Relaxed structures: RhIn

In RhIn, one Rh atom in 16 was replaced by Mn or Cd. All runs used one cell of 32 atoms, in which the atoms and the lattice relaxed.

RhIn (Pm-3m), relaxed in r2SCAN+rVV10 (our DFT code):
{"group": "Pm-3m", "cell": {"a": 3.191}, "sites": [["In", "1b", 0.5, 0.5, 0.5], ["Rh", "1a", 0, 0, 0]]}

Mn substituting for Rh in RhIn (Pm-3m), 1 in 16, relaxed in r2SCAN (our DFT code):
{"group": "Fm-3m", "cell": {"a": 12.797}, "sites": [["In", "32f", 0.1234, 0.1234, 0.1234], ["In", "32f", 0.1254, 0.1254, 0.3746], ["Mn", "4a", 0, 0, 0], ["Rh", "4b", 0, 0, 0.5], ["Rh", "8c", 0.25, 0.25, 0.25], ["Rh", "24d", 0, 0.25, 0.25], ["Rh", "24e", 0, 0, 0.2515]]}

Mn substituting for Rh in RhIn (Pm-3m), 1 in 16, relaxed in PBEsol (Quantum ESPRESSO):
{"group": "Fm-3m", "cell": {"a": 12.721}, "sites": [["In", "32f", 0.1235, 0.1235, 0.1235], ["In", "32f", 0.1255, 0.1255, 0.3745], ["Mn", "4a", 0, 0, 0], ["Rh", "4b", 0, 0, 0.5], ["Rh", "8c", 0.25, 0.25, 0.25], ["Rh", "24d", 0, 0.25, 0.25], ["Rh", "24e", 0, 0, 0.2515]]}

Mn substituting for Rh in RhIn (Pm-3m), 1 in 16, relaxed in LDA (our DFT code):
{"group": "Fm-3m", "cell": {"a": 12.621}, "sites": [["In", "32f", 0.1233, 0.1233, 0.1233], ["In", "32f", 0.1255, 0.1255, 0.3745], ["Mn", "4a", 0, 0, 0], ["Rh", "4b", 0, 0, 0.5], ["Rh", "8c", 0.25, 0.25, 0.25], ["Rh", "24d", 0, 0.25, 0.25], ["Rh", "24e", 0, 0, 0.2516]]}

Mn substituting for Rh in RhIn (Pm-3m), 1 in 16, relaxed in r2SCAN+rVV10 (our DFT code):
{"group": "Fm-3m", "cell": {"a": 12.745}, "sites": [["In", "32f", 0.1234, 0.1234, 0.1234], ["In", "32f", 0.1254, 0.1254, 0.3746], ["Mn", "4a", 0, 0, 0], ["Rh", "4b", 0, 0, 0.5], ["Rh", "8c", 0.25, 0.25, 0.25], ["Rh", "24d", 0, 0.25, 0.25], ["Rh", "24e", 0, 0, 0.2515]]}

Mn substituting for Rh in RhIn (Pm-3m), 1 in 16, relaxed in HSE06 (our DFT code):
{"group": "Fm-3m", "cell": {"a": 12.774}, "sites": [["In", "32f", 0.1234, 0.1234, 0.1234], ["In", "32f", 0.1251, 0.1251, 0.3749], ["Mn", "4a", 0, 0, 0], ["Rh", "4b", 0, 0, 0.5], ["Rh", "8c", 0.25, 0.25, 0.25], ["Rh", "24d", 0, 0.25, 0.25], ["Rh", "24e", 0, 0, 0.2515]]}

Cd substituting for Rh in RhIn (Pm-3m), 1 in 16, relaxed in r2SCAN (our DFT code):
{"group": "Fm-3m", "cell": {"a": 12.891}, "sites": [["Cd", "4a", 0, 0, 0], ["In", "32f", 0.1236, 0.1236, 0.3764], ["In", "32f", 0.129, 0.129, 0.129], ["Rh", "4b", 0, 0, 0.5], ["Rh", "8c", 0.25, 0.25, 0.25], ["Rh", "24d", 0, 0.25, 0.25], ["Rh", "24e", 0, 0, 0.2462]]}

Cd substituting for Rh in RhIn (Pm-3m), 1 in 16, relaxed in PBEsol (Quantum ESPRESSO):
{"group": "Fm-3m", "cell": {"a": 12.814}, "sites": [["Cd", "4a", 0, 0, 0], ["In", "32f", 0.1237, 0.1237, 0.3763], ["In", "32f", 0.1288, 0.1288, 0.1288], ["Rh", "4b", 0, 0, 0.5], ["Rh", "8c", 0.25, 0.25, 0.25], ["Rh", "24d", 0, 0.25, 0.25], ["Rh", "24e", 0, 0, 0.2465]]}

Cd substituting for Rh in RhIn (Pm-3m), 1 in 16, relaxed in LDA (our DFT code):
{"group": "Fm-3m", "cell": {"a": 12.712}, "sites": [["Cd", "4a", 0, 0, 0], ["In", "32f", 0.1237, 0.1237, 0.3763], ["In", "32f", 0.1287, 0.1287, 0.1287], ["Rh", "4b", 0, 0, 0.5], ["Rh", "8c", 0.25, 0.25, 0.25], ["Rh", "24d", 0, 0.25, 0.25], ["Rh", "24e", 0, 0, 0.2465]]}

Cd substituting for Rh in RhIn (Pm-3m), 1 in 16, relaxed in r2SCAN+rVV10 (our DFT code):
{"group": "Fm-3m", "cell": {"a": 12.838}, "sites": [["Cd", "4a", 0, 0, 0], ["In", "32f", 0.1236, 0.1236, 0.3764], ["In", "32f", 0.1288, 0.1288, 0.1288], ["Rh", "4b", 0, 0, 0.5], ["Rh", "8c", 0.25, 0.25, 0.25], ["Rh", "24d", 0, 0.25, 0.25], ["Rh", "24e", 0, 0, 0.2464]]}

Cd substituting for Rh in RhIn (Pm-3m), 1 in 16, relaxed in HSE06 (our DFT code):
{"group": "Fm-3m", "cell": {"a": 12.868}, "sites": [["Cd", "4a", 0, 0, 0], ["In", "32f", 0.1233, 0.1233, 0.3767], ["In", "32f", 0.129, 0.129, 0.129], ["Rh", "4b", 0, 0, 0.5], ["Rh", "8c", 0.25, 0.25, 0.25], ["Rh", "24d", 0, 0.25, 0.25], ["Rh", "24e", 0, 0, 0.246]]}
